Relaxed structures: Sn3C5

In Sn3C5, a fraction x of the C atoms was replaced by Ge. Every composition used one cell of 8 atoms with 5 of these sites, and the atoms and the lattice relaxed.

Sn3Ge2C3 (Cmm2), unstable to distortion according to a learned potential, relaxed in PBEsol (GPAW):
{"group": "Cmm2", "cell": {"a": 5.991, "b": 7.283, "c": 6.663}, "sites": [["C", "2b", 0, 0.5, 0.6293], ["C", "4d", 0.2126, 0.5, 0.5419], ["Ge", "4e", 0, 0.3226, 0.9448], ["Sn", "2a", 0, 0, 0.7422], ["Sn", "4c", 0.25, 0.25, 0.3276]]}

Sn3Ge4C (P-43m), relaxed in PBEsol (GPAW):
{"group": "P-43m", "cell": {"a": 5.739}, "sites": [["C", "1b", 0.5, 0.5, 0.5], ["Ge", "4e", 0.2889, 0.2889, 0.7111], ["Sn", "3d", 0, 0, 0.5]]}
